Relaxed structures: ScHfIrCo

Biaxial strain was applied to ScHfIrCo in the (110) plane. Positive strain is tensile. The atoms and the rest of the lattice relaxed, so that the only stress is the imposed one.

ScHfIrCo (F-43m), spin-polarized, relaxed in LDA (GPAW):
{"group": "F-43m", "cell": {"a": 6.272}, "sites": [["Co", "4c", 0.25, 0.25, 0.25], ["Hf", "4b", 0, 0, 0.5], ["Ir", "4d", 0.25, 0.25, 0.75], ["Sc", "4a", 0, 0, 0]]}

ScHfIrCo (F-43m), -2% biaxial strain in the (110) plane, spin-polarized, relaxed in PBEsol (VASP):
{"group": "Imm2", "cell": {"a": 4.391, "b": 4.567, "c": 6.21}, "sites": [["Co", "2b", 0, 0.5, 0.7501], ["Hf", "2a", 0, 0, 0.4985], ["Ir", "2b", 0, 0.5, 0.2502], ["Sc", "2a", 0, 0, 0.0013]]}

ScHfIrCo (F-43m), -1% biaxial strain in the (110) plane, spin-polarized, relaxed in PBEsol (VASP):
{"group": "Imm2", "cell": {"a": 4.436, "b": 4.524, "c": 6.273}, "sites": [["Co", "2b", 0, 0.5, 0.7501], ["Hf", "2a", 0, 0, 0.4993], ["Ir", "2b", 0, 0.5, 0.2501], ["Sc", "2a", 0, 0, 0.0006]]}

ScHfIrCo (F-43m), +1% biaxial strain in the (110) plane, spin-polarized, relaxed in PBEsol (VASP):
{"group": "Imm2", "cell": {"a": 4.436, "b": 4.525, "c": 6.4}, "sites": [["Co", "2b", 0, 0.5, 0.7501], ["Hf", "2a", 0, 0, 0.4993], ["Ir", "2b", 0, 0.5, 0.25], ["Sc", "2a", 0, 0, 0.0006]]}

ScHfIrCo (F-43m), +1% biaxial strain in the (110) plane, spin-polarized, relaxed in LDA (GPAW):
{"group": "Imm2", "cell": {"a": 4.386, "b": 4.48, "c": 6.335}, "sites": [["Co", "2b", 0, 0.5, 0.75], ["Hf", "2a", 0, 0, 0.499], ["Ir", "2b", 0, 0.5, 0.2502], ["Sc", "2a", 0, 0, 0.0008]]}

ScHfIrCo (F-43m), +2% biaxial strain in the (110) plane, spin-polarized, relaxed in PBEsol (VASP):
{"group": "Imm2", "cell": {"a": 4.391, "b": 4.57, "c": 6.463}, "sites": [["Co", "2b", 0, 0.5, 0.7503], ["Hf", "2a", 0, 0, 0.4985], ["Ir", "2b", 0, 0.5, 0.25], ["Sc", "2a", 0, 0, 0.0012]]}

ScHfIrCo (F-43m), +2% biaxial strain in the (110) plane, spin-polarized, relaxed in LDA (GPAW):
{"group": "Imm2", "cell": {"a": 4.337, "b": 4.524, "c": 6.398}, "sites": [["Co", "2b", 0, 0.5, 0.75], ["Hf", "2a", 0, 0, 0.4981], ["Ir", "2b", 0, 0.5, 0.2503], ["Sc", "2a", 0, 0, 0.0016]]}

ScHfIrCo (F-43m), +2% biaxial strain in the (110) plane, other dimensions held, spin-polarized, relaxed in PBEsol (VASP):
{"group": "Imm2", "cell": {"a": 4.48, "b": 4.57, "c": 6.463}, "sites": [["Co", "2b", 0, 0.5, 0.7502], ["Hf", "2a", 0, 0, 0.4994], ["Ir", "2b", 0, 0.5, 0.2499], ["Sc", "2a", 0, 0, 0.0005]]}

ScHfIrCo (F-43m), +2% biaxial strain in the (110) plane, other dimensions held, spin-polarized, relaxed in LDA (GPAW):
{"group": "Imm2", "cell": {"a": 4.435, "b": 4.524, "c": 6.398}, "sites": [["Co", "2b", 0, 0.5, 0.7501], ["Hf", "2a", 0, 0, 0.4992], ["Ir", "2b", 0, 0.5, 0.2501], ["Sc", "2a", 0, 0, 0.0007]]}
